Computed properties of Y3Sc2AlN6 (P3m1)

Y3Sc2AlN6 was derived from Y3Sc2InN6 (P3m1; itself made from ScN by substitution) by replacing In by Al.

PBE: plane-wave DFT (VASP), gave the structure
PET-OMat-S: machine-learned potential, relaxed for itself

Computing times, on virtual CPUs of a shared server
Method | k-points | One run
PBE (VASP) | 9×9×2 | 3.3 min on 1 CPU
PET-OMat-S | n/a | under 1 s on 1 CPU
One run is the wall time to compute the 12-atom cell from scratch, at fixed geometry with those k-points, plus any analysis of its bands, orbitals and charges, which differs between methods.

The crystal is trigonal, P3m1 (No. 156), with a = 3.301 Å, c = 16.031 Å. Its sites are N 1b (1/3, 2/3, 0.9130), 1a (0, 0, 0.7522), 1c (2/3, 1/3, 0.5731), 1b (1/3, 2/3, 0.4337), 1a (0, 0, 0.2543), 1c (2/3, 1/3, 0.0738); Sc 1a (0, 0, 0.9932), 1c (2/3, 1/3, 0.8329); Y 1b (1/3, 2/3, 0.6620), 1c (2/3, 1/3, 0.3448), 1b (1/3, 2/3, 0.1638); Al 1a (0, 0, 0.5033). Y has 6 N at 2.38 to 2.40 Å; Sc has 6 N at 2.30 Å; Al has 6 N at 2.21 Å.

Band gap (eV): PBE gives 0.20
Formation energy (eV/atom): PBE gives −1.588, PET-OMat-S gives −1.644
Volume per atom (Å³): PBE gives 12.61, PET-OMat-S gives 12.60
Bulk modulus (GPa): PET-OMat-S gives 173

At 0 K, PET-OMat-S finds no imaginary vibration in a supercell of 48 atoms.